Relaxed structures from a DFT study of As on Zn's site in ZnTe (F-43m)

They can include metastable forms and reference structures, such as a clean host or a free molecule. Learned potentials proposed many of the starting structures, and made any amorphous part.

A periodic cell (AsTe27Zn26, charge -3), relaxed in r2SCAN+rVV10:
54
Lattice="9.1221 0 -9.1221 0 9.1221 -9.1221 9.1221 9.1221 0" pbc="T T T"
As 17.677 17.585 -17.168
Te 10.581 10.553 -16.801
Te 13.45 13.426 -16.753
Te 15.701 15.978 -16.193
Zn 12.157 9.224 -15.204
Zn 9.241 12.14 -15.202
Zn 15.22 12.248 -15.157
Zn 12.252 15.193 -15.128
Te 10.674 7.644 -13.651
Te 13.727 10.647 -13.653
Te 16.824 13.72 -13.719
Te 7.653 10.676 -13.636
Te 10.662 13.687 -13.636
Te 13.655 16.803 -13.642
Zn 15.193 15.201 -12.282
Zn 12.154 6.101 -12.164
Zn 18.084 12.142 -12.178
Zn 9.161 9.147 -12.118
Zn 15.328 9.238 -12.102
Zn 6.088 12.172 -12.15
Zn 12.211 12.183 -12.135
Zn 9.239 15.297 -12.09
Zn 12.095 18.076 -12.108
Te 10.624 4.547 -10.7
Te 7.606 7.589 -10.651
Te 13.715 7.619 -10.701
Te 4.563 10.609 -10.693
Te 7.624 13.693 -10.655
Te 13.748 13.7 -10.658
Te 10.692 10.657 -10.578
Te 16.878 10.591 -10.544
Te 10.588 16.814 -10.503
Zn 15.283 12.146 -9.223
Zn 12.185 15.246 -9.219
Zn 9.167 6.094 -9.128
Zn 12.27 9.118 -9.081
Zn 6.104 9.153 -9.13
Zn 9.147 12.224 -9.079
Te 7.65 4.552 -7.591
Te 4.576 7.622 -7.596
Te 10.709 7.584 -7.588
Te 7.623 10.661 -7.587
Te 13.779 10.673 -7.594
Te 10.679 13.761 -7.599
Zn 6.88 0.375 -6.705
Zn 0.16 6.699 -6.568
Zn 3.062 3.06 -6.075
Zn 6.148 6.134 -6.095
Zn 9.203 9.165 -6.076
Te 4.599 4.595 -4.568
Te 7.664 7.628 -4.547
Te 10.684 10.665 -4.528
Zn 2.901 2.881 -0.096
Zn 5.83 5.842 -0.117

A periodic cell (AsTe27Zn26, charge -3), relaxed in r2SCAN+rVV10:
54
Lattice="9.1221 0 -9.1221 0 9.1221 -9.1221 9.1221 9.1221 0" pbc="T T T"
Zn 15.152 15.187 -18.128
Te 10.544 10.486 -16.861
Te 16.664 16.872 -16.868
Te 13.684 13.574 -16.649
Zn 9.227 12.068 -15.273
Zn 12.172 9.286 -15.241
Zn 15.153 18.11 -15.154
Zn 12.177 15.127 -15.131
Zn 15.251 12.12 -15.041
Te 16.86 13.977 -14.033
Te 10.69 7.649 -13.721
Te 7.589 10.599 -13.697
Te 13.741 10.502 -13.579
Te 10.652 13.577 -13.633
Te 13.716 16.576 -13.569
Zn 9.119 9.095 -12.168
Zn 12.253 12.12 -12.115
Zn 6.123 12.16 -12.147
Zn 15.305 14.945 -12.1
Zn 9.247 15.234 -12.105
Zn 12.187 18.124 -12.083
Zn 15.409 9.128 -11.694
Te 16.547 11.796 -11.659
Te 10.804 4.585 -10.616
Te 7.629 7.512 -10.637
Te 13.591 7.525 -10.562
Te 4.611 10.604 -10.634
Te 10.623 10.601 -10.603
Te 7.598 13.705 -10.611
Te 10.581 16.814 -10.553
Te 13.723 13.557 -10.488
As 16.768 9.887 -9.843
Zn 12.163 15.232 -9.268
Zn 9.123 5.963 -9.115
Zn 6.111 9.068 -9.095
Zn 9.117 12.181 -9.094
Zn 12.094 9.05 -9.043
Zn 15.386 11.683 -9.038
Zn 3.031 12.045 -9.03
Te 7.588 4.446 -7.603
Te 4.561 7.577 -7.591
Te 7.62 10.615 -7.561
Te 10.677 13.729 -7.644
Te 10.592 7.498 -7.523
Te 13.579 10.552 -7.485
Zn 0.08 6.39 -6.372
Zn 3.046 3.085 -6.092
Zn 6.171 6.114 -6.09
Zn 9.108 9.104 -5.995
Te 4.605 4.571 -4.57
Te 10.78 10.592 -4.596
Te 7.61 7.603 -4.445
Zn 0.448 3.444 -3.458
Zn 3.075 6.121 -3.071

A periodic cell (AsTe27Zn26, charge -2, atomic moments summing to 0.5 μB), relaxed in r2SCAN+rVV10:
54
Lattice="9.1221 0 -9.1221 0 9.1221 -9.1221 9.1221 9.1221 0" pbc="T T T"
Zn 12.069 12.103 -18.18
Zn 15.108 15.15 -18.141
Te 10.515 10.459 -16.925
Te 13.602 13.606 -16.677
Te 16.583 16.665 -16.598
Zn 12.096 9.242 -15.267
Zn 9.313 12.095 -15.321
Zn 15.178 12.147 -15.161
Zn 12.096 15.125 -15.124
Zn 18.152 15.192 -15.123
Te 13.779 16.727 -13.808
Te 10.621 7.624 -13.694
Te 13.628 10.649 -13.658
Te 7.642 10.698 -13.703
Te 10.504 13.661 -13.695
Te 16.692 13.623 -13.604
Zn 9.105 9.155 -12.155
Zn 12.135 12.287 -12.216
Zn 12.148 6.144 -12.142
Zn 15.217 9.272 -12.105
Zn 15.135 15.182 -12.127
Zn 9.047 2.994 -12.04
Te 11.348 16.369 -11.464
Te 10.642 4.571 -10.634
Te 7.591 7.596 -10.645
Te 13.688 7.619 -10.611
Te 4.635 10.732 -10.62
Te 10.634 10.675 -10.64
Te 13.697 13.633 -10.558
Te 7.548 13.694 -10.587
Te 16.868 10.487 -10.509
As 9.536 16.764 -9.325
Zn 15.317 12.112 -9.231
Zn 9.111 6.089 -9.092
Zn 2.885 6.29 -9.123
Zn 6.086 9.127 -9.115
Zn 12.145 9.15 -9.103
Zn 9.108 12.185 -9.101
Te 7.618 4.532 -7.589
Te 4.554 7.627 -7.582
Te 10.65 7.598 -7.571
Te 7.612 10.632 -7.569
Te 13.68 10.698 -7.628
Te 10.601 13.729 -7.591
Zn 6.099 0.116 -6.096
Zn 3.037 3.117 -6.132
Zn 6.11 6.085 -6.08
Zn 9.161 9.132 -6.025
Te 4.549 4.599 -4.557
Te 10.648 10.747 -4.584
Te 7.571 7.657 -4.512
Zn 3.267 0.265 -3.214
Zn 6.129 3.104 -3.071
Zn 8.688 6.814 -2.299

A periodic cell (AsTe64Zn63, charge -2, atomic moments summing to 0.5 μB), relaxed in r2SCAN+rVV10:
128
Lattice="-12.1628 0 12.1628 0 12.1628 12.1628 -12.1628 12.1628 0" pbc="T T T"
Zn -6.069 3.066 3.016
Zn -3.055 0.077 3.057
Te -7.608 7.627 4.542
Te -10.653 10.657 4.525
Te -13.654 13.724 4.543
Te -4.551 4.582 4.551
Zn -5.992 0.017 5.99
Zn -9.106 3.087 6.046
Zn -3.013 3.064 6.066
Zn -12.165 6.05 6.114
Zn -6.072 6.119 6.056
Zn -9.145 9.153 6.057
Zn -12.166 12.171 6.055
Te -7.584 4.594 7.584
Te -10.64 7.607 7.597
Te -4.562 7.619 7.605
Te -13.682 10.649 7.597
Te -7.605 10.64 7.602
Te -16.702 13.703 7.58
Te -10.647 13.686 7.599
Te -13.668 16.733 7.583
Zn -8.875 0.23 8.935
Zn -6.042 3.086 9.102
Zn -9.126 6.085 9.124
Zn -3.025 6.09 9.099
Zn -12.168 9.127 9.12
Zn -6.063 9.157 9.147
Zn -15.214 12.167 9.117
Zn -9.121 12.18 9.118
Zn -12.163 15.226 9.123
Zn -0.454 9.825 9.872
Te -10.637 4.562 10.64
Te -13.683 7.603 10.641
Te -7.6 7.607 10.641
Te -16.736 10.638 10.628
Te -10.641 10.647 10.642
Te -13.686 13.684 10.641
Te -7.601 13.686 10.649
Te -16.7 16.739 10.637
Te -10.639 16.742 10.633
Te -4.531 10.653 10.657
Te -19.707 13.78 10.661
Te -13.741 19.74 10.68
As -11.763 22.937 11.916
Zn -18.253 12.166 12.142
Zn -6.112 6.049 12.158
Zn -12.159 6.072 12.165
Zn -15.212 9.131 12.156
Zn -9.121 9.127 12.171
Zn -21.445 9.309 12.157
Zn -12.167 12.172 12.168
Zn -6.058 12.168 12.168
Zn -21.363 15.166 12.233
Zn -15.205 15.206 12.169
Zn -9.132 15.222 12.154
Zn -12.165 18.258 12.16
Zn -15.267 21.224 12.243
Te -22.92 13.581 13.544
Te -13.683 4.563 13.683
Te -16.726 7.606 13.677
Te -10.64 7.606 13.688
Te -13.682 10.643 13.688
Te -19.795 10.687 13.675
Te -7.602 10.652 13.687
Te -16.723 13.679 13.686
Te -10.643 13.686 13.689
Te -4.548 13.726 13.657
Te -19.777 16.698 13.677
Te -13.683 16.721 13.688
Te -7.6 16.734 13.674
Te -16.797 19.704 13.722
Te -10.673 19.794 13.681
Te -13.833 22.737 13.808
Zn -21.353 12.274 15.131
Zn -24.235 15.162 15.1
Zn -15.179 6.109 15.195
Zn -12.156 9.133 15.226
Zn -6.105 9.121 15.222
Zn -18.258 9.153 15.166
Zn -15.198 12.173 15.215
Zn -9.126 12.164 15.222
Zn -18.258 15.197 15.211
Zn -12.173 15.202 15.215
Zn -21.266 18.243 15.204
Zn -15.219 18.229 15.217
Zn -9.129 18.279 15.165
Zn -12.239 21.267 15.241
Te -13.66 7.597 16.742
Te -16.71 10.632 16.729
Te -19.769 13.669 16.723
Te -7.583 13.705 16.703
Te -22.78 16.681 16.672
Te -16.731 16.703 16.736
Te -10.637 16.748 16.699
Te -19.773 19.763 16.74
Te -16.682 22.799 16.682
Te -10.626 10.636 16.755
Te -13.669 13.67 16.753
Te -13.702 19.712 16.774
Zn -18.244 12.164 18.237
Zn -21.274 15.213 18.239
Zn -24.227 18.213 18.214
Zn -15.161 9.129 18.28
Zn -12.12 12.165 18.296
Zn -15.208 15.199 18.263
Zn -18.254 18.237 18.252
Zn -21.334 21.207 18.322
Zn -15.214 21.28 18.255
Te -19.642 22.818 19.624
Te -10.627 13.772 19.743
Te -13.699 10.701 19.82
Te -16.752 13.695 19.767
Te -19.782 16.735 19.774
Te -13.675 16.694 19.792
Te -22.93 19.773 19.779
Te -16.738 19.765 19.774
Zn -21.319 18.336 21.228
Zn -15.175 12.304 21.339
Zn -18.258 15.229 21.28
Zn -15.207 18.245 21.273
Zn -18.312 21.261 21.305
Zn -12.232 15.15 21.379
Te -22.118 22.429 21.998
Te -16.686 16.693 22.795
Te -13.551 13.556 22.932
Te -19.761 19.722 22.865
Zn -15.102 15.16 24.238
Zn -18.21 18.216 24.282

A periodic cell (AsTe64Zn63, charge -2, atomic moments summing to 0.5 μB), relaxed in r2SCAN+rVV10:
128
Lattice="-12.1628 0 12.1628 0 12.1628 12.1628 -12.1628 12.1628 0" pbc="T T T"
Zn -11.55 9.831 2.27
Zn -6.104 3.075 3.047
Zn -9.137 6.061 3.084
Zn -3.267 0.168 3.151
Te -10.617 10.702 4.543
Te -4.57 4.58 4.576
Te -7.601 7.604 4.563
Te -13.716 13.74 4.558
Zn -12.232 12.152 6.035
Zn -6.147 0.007 6.144
Zn -9.138 3.068 6.089
Zn -3.046 3.074 6.11
Zn -6.073 6.112 6.107
Zn -9.165 9.108 6.055
Zn -6.098 12.153 6.096
Zn -9.136 15.187 6.07
Zn -12.177 18.212 6.073
Te -7.604 4.585 7.613
Te -10.675 7.585 7.584
Te -4.545 7.625 7.631
Te -13.718 10.629 7.584
Te -7.627 10.621 7.598
Te -16.746 13.704 7.613
Te -10.675 13.662 7.576
Te -13.703 16.754 7.648
Zn -9.046 0.072 9.075
Zn -6.072 3.084 9.144
Zn -9.14 6.122 9.122
Zn -12.172 9.129 9.102
Zn -15.213 12.171 9.109
Zn -9.135 12.171 9.11
Zn -12.16 15.201 9.113
Zn -6.082 15.196 9.119
Zn -9.128 18.231 9.116
Zn -6.064 9.165 9.153
Zn -15.171 18.322 9.2
Te -10.638 4.571 10.638
Te -13.686 7.596 10.635
Te -7.597 7.607 10.65
Te -16.731 10.643 10.64
Te -10.648 10.639 10.643
Te -4.539 10.691 10.645
Te -13.69 13.686 10.644
Te -7.613 13.679 10.641
Te -10.66 16.727 10.644
Te -19.753 13.734 10.662
Te -16.715 16.754 10.663
Te -13.669 19.867 10.713
Zn -12.167 6.071 12.163
Zn -15.207 9.119 12.156
Zn -9.118 9.129 12.17
Zn -3.154 9.135 12.241
Zn -18.269 12.16 12.164
Zn -12.168 12.167 12.162
Zn -6.077 12.172 12.18
Zn -21.376 15.167 12.22
Zn -15.198 15.223 12.181
Zn -9.133 15.206 12.157
Zn -18.32 18.19 12.195
Zn -6.064 18.205 12.178
Zn -12.183 18.263 12.179
As -12.344 23.145 12.524
Te -22.923 13.592 13.569
Te -4.604 13.782 13.642
Te -10.554 19.701 13.646
Te -13.687 4.563 13.684
Te -16.733 7.601 13.686
Te -10.64 7.597 13.687
Te -13.688 10.639 13.688
Te -7.594 10.642 13.698
Te -19.802 10.653 13.676
Te -16.727 13.682 13.683
Te -10.648 13.682 13.69
Te -19.817 16.678 13.702
Te -7.627 16.726 13.694
Te -13.702 16.75 13.712
Te -16.812 19.659 13.707
Te -14.295 22.433 14.322
Zn -24.274 15.16 15.125
Zn -15.201 6.084 15.202
Zn -18.27 9.149 15.184
Zn -12.158 9.123 15.208
Zn -15.208 12.173 15.214
Zn -9.112 12.174 15.217
Zn -21.323 12.303 15.16
Zn -18.232 15.219 15.211
Zn -12.168 15.223 15.206
Zn -21.294 18.235 15.225
Zn -18.23 21.275 15.22
Zn -15.17 18.321 15.309
Te -13.686 7.605 16.733
Te -16.728 10.638 16.73
Te -10.64 10.644 16.734
Te -19.742 13.695 16.726
Te -13.683 13.686 16.736
Te -7.609 13.703 16.742
Te -22.829 16.696 16.713
Te -16.721 16.722 16.733
Te -19.773 19.751 16.735
Te -13.562 19.798 16.693
Te -10.675 16.731 16.759
Te -16.824 22.815 16.833
Zn -15.163 21.212 18.165
Zn -15.181 9.153 18.271
Zn -12.155 12.173 18.27
Zn -15.231 15.193 18.267
Zn -18.254 18.222 18.258
Zn -12.3 18.225 18.262
Zn -21.301 21.264 18.251
Te -22.823 19.724 19.75
Te -16.712 19.754 19.743
Te -13.668 10.663 19.803
Te -16.726 13.653 19.784
Te -10.645 13.718 19.777
Te -19.783 16.696 19.762
Te -13.703 16.678 19.808
Te -19.773 22.784 19.773
Zn -15.222 18.235 21.283
Zn -24.254 21.316 21.295
Zn -18.216 21.268 21.266
Zn -15.105 12.285 21.363
Zn -12.216 15.179 21.357
Te -22.58 22.751 22.667
Te -16.721 16.707 22.807
Te -19.684 19.69 22.763
Te -13.552 13.632 22.913
Zn -15.115 15.19 24.229
Zn -21.207 21.205 24.245

A periodic cell (AsTe64Zn63, charge -2, atomic moments summing to 0.5 μB), relaxed in r2SCAN+rVV10:
128
Lattice="-12.1628 0 12.1628 0 12.1628 12.1628 -12.1628 12.1628 0" pbc="T T T"
Zn -6.096 3.069 3.025
Zn -3.113 0.065 3.09
Te -7.619 7.618 4.537
Te -10.66 10.654 4.529
Te -13.679 13.712 4.55
Te -4.562 4.57 4.558
Zn -6.031 0.003 6.028
Zn -3.03 3.049 6.08
Zn -9.121 3.069 6.057
Zn -6.091 6.105 6.056
Zn -9.145 9.147 6.057
Zn -3.001 9.103 6.11
Zn -12.172 12.172 6.057
Zn -6.071 12.15 6.079
Te -7.597 4.578 7.589
Te -10.64 7.602 7.597
Te -4.57 7.603 7.6
Te -13.685 10.643 7.595
Te -7.602 10.632 7.602
Te -16.723 13.691 7.595
Te -10.644 13.683 7.595
Te -13.67 16.723 7.579
Zn -8.906 0.163 9.012
Zn -6.068 3.066 9.117
Zn -9.129 6.079 9.126
Zn -3.053 6.051 9.086
Zn -12.168 9.122 9.12
Zn -6.061 9.148 9.144
Zn -15.215 12.164 9.116
Zn -9.122 12.172 9.116
Zn -12.166 15.221 9.12
Zn -0.6 9.778 9.892
Te -13.683 7.596 10.644
Te -7.6 7.601 10.641
Te -16.732 10.638 10.635
Te -10.639 10.639 10.642
Te -13.683 13.679 10.638
Te -7.599 13.677 10.648
Te -16.72 16.721 10.64
Te -10.637 16.734 10.632
Te -10.636 4.56 10.651
Te -4.53 10.642 10.659
Te -19.73 13.774 10.685
Te -13.794 19.684 10.698
As -11.985 23.117 11.806
Zn -21.169 9.127 12.101
Zn -6.123 6.039 12.161
Zn -12.161 6.068 12.172
Zn -15.21 9.124 12.161
Zn -9.123 9.117 12.174
Zn -18.254 12.169 12.151
Zn -12.165 12.166 12.168
Zn -6.058 12.158 12.167
Zn -15.2 15.205 12.168
Zn -9.128 15.214 12.152
Zn -12.151 18.26 12.159
Zn -21.376 15.172 12.266
Zn -15.302 21.194 12.258
Te -22.935 13.607 13.579
Te -10.658 19.856 13.624
Te -13.684 4.561 13.694
Te -16.725 7.601 13.688
Te -10.641 7.598 13.694
Te -13.679 10.636 13.689
Te -7.599 10.641 13.688
Te -19.774 10.676 13.695
Te -16.718 13.68 13.688
Te -10.638 13.68 13.689
Te -4.574 13.725 13.671
Te -19.782 16.698 13.694
Te -13.675 16.721 13.689
Te -7.612 16.744 13.673
Te -16.825 19.684 13.743
Te -13.912 22.737 13.823
Zn -21.374 12.262 15.13
Zn -24.254 15.168 15.138
Zn -9.16 18.31 15.134
Zn -15.187 6.098 15.209
Zn -12.163 9.122 15.233
Zn -18.248 9.152 15.191
Zn -15.198 12.168 15.217
Zn -9.121 12.157 15.22
Zn -18.258 15.191 15.217
Zn -12.174 15.195 15.217
Zn -21.277 18.234 15.218
Zn -15.214 18.222 15.218
Zn -18.288 21.272 15.24
Zn -12.24 21.307 15.196
Te -13.658 7.578 16.745
Te -16.699 10.623 16.74
Te -19.766 13.646 16.717
Te -7.593 13.694 16.716
Te -22.787 16.683 16.7
Te -16.72 16.692 16.74
Te -10.631 16.749 16.69
Te -13.679 19.72 16.744
Te -16.723 22.79 16.721
Te -10.618 10.622 16.753
Te -13.66 13.657 16.758
Te -19.789 19.754 16.761
Zn -21.262 15.192 18.231
Zn -24.213 18.22 18.241
Zn -18.244 18.227 18.245
Zn -15.195 21.269 18.239
Zn -12.108 12.145 18.299
Zn -15.201 15.18 18.268
Zn -12.161 18.214 18.262
Zn -21.341 21.202 18.341
Te -19.676 22.805 19.666
Te -13.707 10.679 19.795
Te -16.746 13.682 19.778
Te -10.616 13.733 19.77
Te -19.774 16.721 19.765
Te -13.662 16.687 19.787
Te -22.944 19.791 19.811
Te -16.714 19.752 19.758
Zn -21.335 18.307 21.198
Zn -15.163 12.279 21.339
Zn -18.256 15.218 21.284
Zn -15.194 18.232 21.272
Zn -18.263 21.268 21.275
Zn -12.214 15.148 21.377
Te -22.189 22.433 22.186
Te -16.667 16.671 22.798
Te -19.675 19.646 22.79
Te -13.562 13.573 22.93
Zn -15.108 15.152 24.274
Zn -18.168 18.182 24.308

A periodic cell (AsTe27Zn26, atomic moments summing to 0.5 μB), relaxed in r2SCAN+rVV10:
54
Lattice="9.1221 0 -9.1221 0 9.1221 -9.1221 9.1221 9.1221 0" pbc="T T T"
Zn 15.26 15.254 -18.203
Te 16.781 16.793 -16.767
Te 13.723 13.706 -16.728
Te 10.706 10.765 -16.65
Zn 12.181 15.206 -15.211
Zn 18.211 15.248 -15.247
Zn 15.249 18.202 -15.235
Te 10.636 7.591 -13.69
Te 7.573 10.624 -13.664
Te 13.694 10.627 -13.708
Te 10.658 13.647 -13.721
Te 16.735 13.704 -13.714
Te 13.736 16.702 -13.723
Zn 9.124 3.107 -12.177
Zn 6.104 6.08 -12.168
Zn 12.173 6.105 -12.156
Zn 3.121 9.094 -12.208
Zn 9.133 9.129 -12.165
Zn 15.198 9.118 -12.157
Zn 12.173 12.15 -12.174
Zn 9.119 15.131 -12.192
Zn 6.073 12.161 -12.131
Te 10.896 16.473 -10.817
Te 16.588 10.828 -10.694
Te 13.713 13.649 -10.659
Te 10.649 4.58 -10.636
Te 7.606 7.602 -10.644
Te 13.699 7.599 -10.625
Te 4.547 10.627 -10.629
Te 10.653 10.636 -10.644
Te 7.604 13.674 -10.625
Zn 12.207 3.1 -9.126
Zn 3.11 5.975 -9.062
Zn 9.128 6.102 -9.116
Zn 6.087 9.126 -9.12
Zn 12.175 9.131 -9.116
Zn 9.135 12.159 -9.119
Zn 5.999 3.086 -9.014
Te 7.588 4.591 -7.582
Te 4.572 7.583 -7.601
Te 10.649 7.603 -7.592
Te 7.613 10.628 -7.598
Te 10.638 13.658 -7.571
Te 13.661 10.623 -7.546
Zn 3.047 9.091 -6.079
Zn 9.137 9.13 -6.064
Zn 6.097 12.169 -6.088
Zn 3.015 3.025 -6.025
Zn 9.043 3.063 -6.033
Zn 6.078 6.1 -6.037
Te 4.558 4.553 -4.539
Te 7.624 7.597 -4.532
Te 10.634 10.618 -4.5
As 0.344 0.248 -0.403

A periodic cell (AsTe27Zn26, charge +1), relaxed in HSE06:
54
Lattice="9.1221 0 -9.1221 0 9.1221 -9.1221 9.1221 9.1221 0" pbc="T T T"
Te 10.606 10.632 -16.763
Te 13.653 13.637 -16.719
Te 16.567 16.683 -16.548
Zn 9.121 6.058 -15.16
Te 10.624 7.6 -13.675
Te 13.672 10.612 -13.694
Te 10.646 13.637 -13.711
Te 16.711 13.646 -13.664
Te 13.686 16.675 -13.68
Te 7.591 10.655 -13.648
Zn 12.174 6.103 -12.166
Zn 12.163 12.145 -12.164
Zn 6.104 6.079 -12.14
Zn 9.123 9.136 -12.145
Te 10.823 16.68 -10.795
Te 4.597 10.655 -10.652
Te 13.704 13.646 -10.655
Te 10.643 4.582 -10.643
Te 7.606 7.603 -10.639
Te 13.682 7.603 -10.622
Te 10.64 10.646 -10.634
Te 16.719 10.691 -10.643
Te 7.623 13.728 -10.62
As 9.092 18.133 -9.152
Zn 6.055 3.071 -9.053
Zn 3.087 6.056 -9.12
Zn 9.127 6.107 -9.116
Zn 15.167 6.065 -9.104
Zn 6.099 9.135 -9.12
Zn 12.151 9.132 -9.115
Zn 9.122 12.173 -9.121
Te 7.601 4.582 -7.599
Te 4.57 7.599 -7.617
Te 10.648 7.599 -7.595
Te 7.61 10.645 -7.603
Te 13.654 10.653 -7.589
Te 10.626 13.718 -7.618
Zn 3.027 3.092 -6.092
Zn 9.054 3.051 -6.068
Zn 6.08 6.103 -6.066
Zn 12.151 6.072 -6.09
Zn 3.036 9.069 -6.086
Zn 9.128 9.131 -6.091
Zn 6.08 12.144 -6.082
Zn 5.997 0.079 -5.988
Te 4.56 4.575 -4.561
Te 7.622 7.603 -4.558
Te 10.653 10.651 -4.586
Zn 3.135 0.078 -3.123
Zn 0.066 3.069 -3.066
Zn 9.141 6.066 -3.073
Zn 6.1 3.107 -3.023
Zn 6.074 9.087 -3.046
Zn 3.054 3.053 -0.07

A periodic cell (AsTe27Zn26, net moment 1 μB), relaxed in HSE06:
54
Lattice="9.1221 0 -9.1221 0 9.1221 -9.1221 9.1221 9.1221 0" pbc="T T T"
Zn 12.098 12.1 -18.18
Zn 15.154 15.194 -18.184
Te 10.506 10.517 -16.864
Te 13.639 13.63 -16.711
Te 16.509 16.64 -16.469
Zn 12.089 9.184 -15.278
Zn 9.193 12.102 -15.268
Zn 15.198 12.167 -15.187
Zn 12.173 15.199 -15.192
Zn 9.136 6.083 -15.123
Te 10.655 7.631 -13.663
Te 13.648 10.628 -13.717
Te 10.653 13.634 -13.722
Te 13.709 16.698 -13.659
Te 7.63 10.709 -13.637
Te 16.728 13.65 -13.644
Zn 15.176 9.14 -12.187
Zn 12.178 12.168 -12.168
Zn 9.183 15.201 -12.202
Zn 6.117 6.085 -12.127
Zn 12.181 6.127 -12.137
Zn 9.128 9.148 -12.146
Zn 6.131 12.258 -12.114
Te 10.904 16.637 -10.845
Te 16.662 10.725 -10.692
Te 10.679 4.582 -10.609
Te 7.619 7.615 -10.625
Te 13.704 7.626 -10.608
Te 4.61 10.707 -10.615
Te 10.652 10.664 -10.625
Te 13.725 13.648 -10.638
Te 7.648 13.773 -10.594
Zn 3.128 6.078 -9.104
Zn 9.134 6.098 -9.108
Zn 6.099 9.148 -9.114
Zn 12.165 9.145 -9.105
Zn 9.137 12.195 -9.106
Zn 6.089 3.087 -9.032
Te 7.635 4.583 -7.559
Te 4.584 7.629 -7.585
Te 10.659 7.609 -7.583
Te 7.619 10.664 -7.589
Te 13.668 10.672 -7.568
Te 10.645 13.743 -7.599
Zn 3.047 3.118 -6.07
Zn 6.108 6.125 -6.056
Zn 9.143 9.148 -6.076
Zn 6.021 0.119 -5.944
Te 10.676 10.67 -4.567
Te 4.582 4.604 -4.537
Te 7.637 7.629 -4.537
Zn 3.178 0.112 -3.095
Zn 0.082 3.083 -3.027
As 8.698 8.558 -0.419

A periodic cell (AsTe27Zn26, charge -1), relaxed in HSE06:
54
Lattice="9.1221 0 -9.1221 0 9.1221 -9.1221 9.1221 9.1221 0" pbc="T T T"
Zn 15.032 15.087 -18.163
Zn 12.086 12.077 -18.14
Te 10.485 10.536 -16.853
Te 13.572 13.603 -16.631
Te 16.502 16.609 -16.624
Zn 12.072 9.214 -15.305
Zn 9.096 6.098 -15.184
Zn 15.201 12.147 -15.181
Zn 9.389 12.161 -15.192
Zn 6.085 9.188 -15.129
Zn 12.095 15.127 -15.055
Te 10.634 7.625 -13.701
Te 7.659 10.691 -13.696
Te 13.6 10.657 -13.722
Te 16.76 13.622 -13.653
Te 13.755 16.681 -13.681
Te 10.488 13.789 -13.538
Zn 15.111 9.149 -12.262
Zn 12.132 6.109 -12.157
Zn 9.118 9.147 -12.152
Zn 3.227 9.22 -12.196
Zn 12.11 12.258 -12.234
Zn 6.126 6.051 -12.128
Te 11.054 16.44 -11.065
Te 16.709 10.555 -10.698
Te 10.671 4.549 -10.604
Te 7.633 7.592 -10.618
Te 13.68 7.591 -10.635
Te 4.621 10.699 -10.592
Te 10.663 10.658 -10.641
Te 13.774 13.581 -10.634
Te 7.516 13.64 -10.544
Zn 6.175 2.999 -9.061
Zn 3.17 6.082 -9.15
Zn 9.135 6.074 -9.077
Zn 6.113 9.125 -9.101
Zn 12.158 9.122 -9.115
Zn 9.157 12.168 -9.098
Te 4.583 7.617 -7.573
Te 10.686 7.573 -7.563
Te 7.641 10.637 -7.568
Te 13.685 10.643 -7.587
Te 10.654 13.751 -7.63
Te 7.669 4.513 -7.543
Zn 3.033 3.094 -6.111
Zn 6.092 6.048 -6.1
Zn 9.182 9.123 -6.06
Te 4.55 4.572 -4.554
Te 7.565 7.628 -4.604
Te 10.705 10.647 -4.559
Zn 6.104 3.052 -3.068
Zn 0.067 3.014 -3.002
Zn 8.43 6.771 -2.314
As 8.843 8.397 -0.534

A periodic cell (AsTe27Zn26, charge -2, net moment 1 μB), relaxed in HSE06:
54
Lattice="9.1221 0 -9.1221 0 9.1221 -9.1221 9.1221 9.1221 0" pbc="T T T"
Zn 12.03 12.095 -18.074
Te 10.426 10.438 -16.885
Te 13.667 13.663 -16.872
Te 15.864 16.343 -15.94
Zn 12.105 9.251 -15.289
Zn 9.175 12.091 -15.321
Zn 12.235 15.13 -15.277
Zn 15.175 12.304 -15.23
Te 13.711 10.657 -13.757
Te 10.665 13.61 -13.775
Te 10.67 7.641 -13.709
Te 16.844 13.673 -13.732
Te 7.598 10.741 -13.626
Te 13.536 16.717 -13.574
Zn 15.258 15.154 -12.276
Zn 9.101 9.12 -12.19
Zn 15.26 9.276 -12.155
Zn 12.191 12.143 -12.214
Zn 9.214 15.163 -12.247
Zn 12.14 6.069 -12.146
Zn 18.071 12.115 -12.082
Te 10.631 4.511 -10.652
Te 7.585 7.586 -10.677
Te 13.704 7.663 -10.7
Te 10.653 10.626 -10.666
Te 13.763 13.617 -10.707
Te 7.652 13.708 -10.672
Te 10.73 16.665 -10.728
Te 4.532 10.694 -10.602
Te 16.861 10.467 -10.489
Zn 9.145 6.083 -9.16
Zn 15.314 12.107 -9.215
Zn 12.254 15.162 -9.225
Zn 6.087 9.143 -9.146
Zn 12.188 9.127 -9.109
Zn 9.138 12.165 -9.14
As 8.818 16.789 -8.727
Te 10.678 13.698 -7.664
Te 7.604 4.566 -7.622
Te 4.547 7.614 -7.633
Te 10.658 7.591 -7.608
Te 7.599 10.663 -7.613
Te 13.631 10.748 -7.623
Zn 0.142 6.492 -6.483
Zn 2.987 3.098 -6.063
Zn 6.104 6.137 -6.108
Zn 9.137 9.143 -6.1
Zn 5.848 0.281 -5.86
Te 4.564 4.598 -4.576
Te 7.625 7.616 -4.556
Te 10.599 10.691 -4.55
Zn 2.993 0.104 -2.998
Zn 6.046 3.111 -2.981
Zn 6.639 6.693 -0.29
